Bi6Sb4SeS (C2/m)

This crystal was derived from Sc3Sb2Se (Immm) by replacing Sc by Bi, then replacing 50% of the Se by S in an ordered pattern.

How was it computed?
We optimised the atoms and lattice with plane-wave r2SCAN, keeping the symmetry. For comparison we relaxed it with the hybrid HSE06 and PBEsol.

Computing times, on virtual CPUs of a shared AMD EPYC server
Method | k-points | One run
r2SCAN | 7×7×6 | 2.9 min on 2 CPUs
PBEsol | 7×7×6 | 98 s on 2 CPUs
r2SCAN+rVV10 | 7×7×6 | 78 s on 8 CPUs
HSE06 | 7×7×6 | 1.7 min on 16 CPUs
One run is the wall time to compute the 12-atom cell from scratch, at fixed geometry with those k-points, plus any analysis of its bands, orbitals and charges, which differs between methods.

A machine-learned potential finds that this structure, once disturbed, distorts and gains at least 7 meV per atom. The formation energy's elemental references include the S8 molecule. HSE06 tends to make a metal's bands too wide and its moments too large, so a GGA is often nearer to measurement. The density of states is a broadened average over interpolated bands, and can be 20% or more from the value at the Fermi level itself. The k-mesh alone changes the proportions of a cell here by 0.8%, so axial ratios and single lattice constants are uncertain by about that much.

What does the calculation predict?
Method | Formation energy (eV/atom) | Volume per atom (Å³) | Bulk modulus (GPa) | Density of states within 0.4 eV of E_F (states/eV per atom)
r2SCAN | −0.008 | 30.41 | 58 | 0.47
HSE06 | 0.021 | 29.89 | n/a | 0.42
PBEsol | −0.040 | 29.46 | 60 | 0.46

It has no band gap in r2SCAN, and the states at the Fermi level are mainly Bi p. It has none in HSE06 either.

What is known of its stability?
At 0 K, the machine-learned potential PET-OMat-S finds it unstable, with imaginary vibration at the zone centre (down to 61i cm⁻¹).

Where are the atoms?
The crystal is monoclinic (C2/m). Its primitive cell in fractional coordinates:
a, b, c = 7.5, 7.5, 7.749 Å; α, β, γ = 80.58°, 99.42°, 61.99°
Bi 0.9941 0.0059 0.0016
Bi 0.5059 0.4941 0.4984
Bi 0.8348 0.8425 0.4966
Bi 0.3425 0.3348 0.0034
Bi 0.6652 0.6575 0.0034
Bi 0.1575 0.1652 0.4966
S 0.75 0.25 0.25
Se 0.25 0.75 0.75
Sb 0.4202 0.9202 0.25
Sb 0.9235 0.4235 0.75
Sb 0.0798 0.5798 0.25
Sb 0.5765 0.0765 0.75